Crystal record: NiAg2Sn2 (P-6m2)

NiAg2Sn2 was modelled from PdCu2Sn2 (P3m1; itself made from Pd2AuSn2 by substitution) by replacing Pd by Ni, then replacing Cu by Ag.

How was it computed?
We optimised the atoms and lattice with plane-wave r2SCAN in our DFT code, keeping the symmetry. For comparison we relaxed it with the hybrid HSE06 (our DFT code) and PBEsol (our DFT code).

Computing times, on virtual CPUs of a shared AMD EPYC server
Method | k-points | One run
r2SCAN (our DFT code) | 10×10×8 | 64 s on 1 CPU
PBEsol (our DFT code) | 10×10×8 | 45 s on 1 CPU
MS2 (VASP) | 10×10×8 | not given
r2SCAN-L (VASP) | 10×10×8 | not given
HSE06 (our DFT code) | 8×8×7 | 59 s on 6 CPUs
HSE12 (our DFT code) | 8×8×7 | 67 s on 6 CPUs
RPA@r2SCAN (VASP) | n/a | not given
PBEsol+DMFT (w2dynamics) | 14×14×10 | not given
One run is the wall time to compute the 5-atom cell from scratch, at fixed geometry with those k-points, plus any analysis of its bands, orbitals and charges, which differs between methods. The RPA's time for a cell covers about twenty starts of its program, on the primitive cell and several k-meshes, which count as one run. DMFT's k-points and times are for primitive cells, which can have fewer atoms, and one run covers its bands and all the iterations of its loop.

The properties listed below are for a state with no moment on Ni. HSE06 tends to make a metal's bands too wide and its moments too large, so a GGA is often nearer to measurement. The density of states is a broadened average over interpolated bands, and can be 20% or more from the value at the Fermi level itself.

What does the calculation predict?
Property | Method and value
Formation energy (eV/atom) | r2SCAN gives 0.013, HSE06 gives −0.049, PBEsol gives −0.089
Volume per atom (Å³) | r2SCAN gives 19.05, HSE06 gives 19.08, PBEsol gives 18.61
Bulk modulus (GPa) | HSE06 gives 91, PBEsol gives 103
Density of states at E_F (states/eV per atom) | r2SCAN gives 0.36, HSE06 gives 0.29, PBEsol gives 0.37
Shear modulus (GPa) | PBEsol gives 39
Debye temperature from elasticity (K) | PBEsol gives 260

It has no band gap in r2SCAN, and the states at the Fermi level are mainly Sn p and Ni d. It has none in HSE06 or HSE12 either. Dynamical mean-field theory (PBEsol+DMFT in w2dynamics; U = 8.5 eV and J = 0.93 eV on Ni d) describes the paramagnet at 600 K. Such results depend on U and J. The paramagnet is a Fermi liquid. It has a mass enhancement of 1.1 and no large unscreened d moment.

What is known of its stability?
At 0 K, r2SCAN finds no imaginary vibration at the zone centre. The RPA's numerical error is about 5 meV per atom in a crystal with a clear gap and 15 in one without, or at times three times that, so it doesn't resolve smaller differences. Its formation energies count from magnetic elements whose own energies can be 0.1 to 0.2 eV per atom off. In RPA@r2SCAN (VASP), at the r2SCAN geometry, this crystal's formation energy from the elements is −0.055 eV/atom.

Where are the atoms?
The crystal is hexagonal (P-6m2). Its primitive cell in POSCAR format:
NiAg2Sn2
1.0
3.8806 0 -2.2405
-3.8806 0 -2.2405
0 5.4788 0
Ag Ni Sn
2 1 2
Direct
0.6667 0.3333 0.4974
0.6667 0.3333 0.0026
0 0 0.75
0 0 0.25
0.3333 0.6667 0.75